Computed properties of HfTiBS (R3m)

HfTiBS was modelled from HfTiCS (R3m) by replacing C by B.

r2SCAN: meta-GGA DFT, gave the structure
HSE06: hybrid DFT, relaxed for itself

Computing times, on virtual CPUs of a shared AMD EPYC server
Method | k-points | One run
r2SCAN | 13×13×13 | 75 s on 1 CPU
r2SCAN+rVV10 | 13×13×13 | 55 s on 1 CPU
HSE06 | 11×11×11 | 41 s on 8 CPUs
HISS | 11×11×11 | 36 s on 8 CPUs
One run is the wall time to compute the 4-atom cell from scratch, at fixed geometry with those k-points, plus any analysis of its bands, orbitals and charges, which differs between methods.

The formation energy's elemental references include the S8 molecule. The plasma energy is the unscreened one, from the bands' slopes on the Fermi surface, which was sampled on a fine grid of its own, and not on the k-mesh. It is not the plasmon's energy, which is shifted by transitions between bands. Among metals that have been measured, Drude fits to optical data mostly come within 10% of such values for simple and noble metals. They are up to about 40% lower for transition metals and their compounds, and lower still for strongly correlated ones. The mean over directions is a root mean square, and can be far from the value in any one direction: here the values in the basal plane and along c differ by a factor of up to 2.2. Spin-orbit coupling can matter with Hf: in tests on metals with 5d elements, it lowered the plasma energy by 5% typically and 17% at most. The resistivity is only the part that phonons cause in a perfect, ordered crystal, by the Boltzmann equation with harmonic phonons and no thermal expansion. In tests, half of 74 compounds measured 1.1 to 2 times r2SCAN's value, or 1.2 to 2.1 times PBEsol's, in part from their defects. A quarter measured more, carbides often several times as much, and a few about a third less than was computed. Spin-orbit coupling is left out, and can matter with Hf: in tests with Ta, W, Re, Ir and Pt, leaving it out put the resistivity 4 to 36% low. The mean over directions is the inverse of the mean conductivity, and is near a polycrystal's value. HSE06 tends to make a metal's bands too wide and its moments too large, so a GGA is often nearer to measurement.

The crystal is trigonal (R3m). Its primitive cell in fractional coordinates:
a, b, c = 3.366, 3.366, 6.262 Å; α, β, γ = 105.59°, 105.59°, 60°
B 0.4074 0.4074 0.2221
S 0.2303 0.2303 0.6908
Ti 0.802 0.802 0.4059
Hf 0.9975 0.9975 0.9925

Formation energy (eV/atom): r2SCAN gives −1.209, HSE06 gives −1.179
Volume per atom (Å³): r2SCAN gives 14.60, HSE06 gives 14.48
Resistivity from phonons at 300 K (mean over directions), in μΩ cm: r2SCAN gives 34.8
Drude plasma energy (mean over directions), in eV: r2SCAN gives 3.68

It has no band gap in r2SCAN, and the states at the Fermi level are mainly Hf d and Ti d. It has none in HSE06 or HISS either.

At 0 K, r2SCAN finds no imaginary vibration in a supercell of 500 atoms.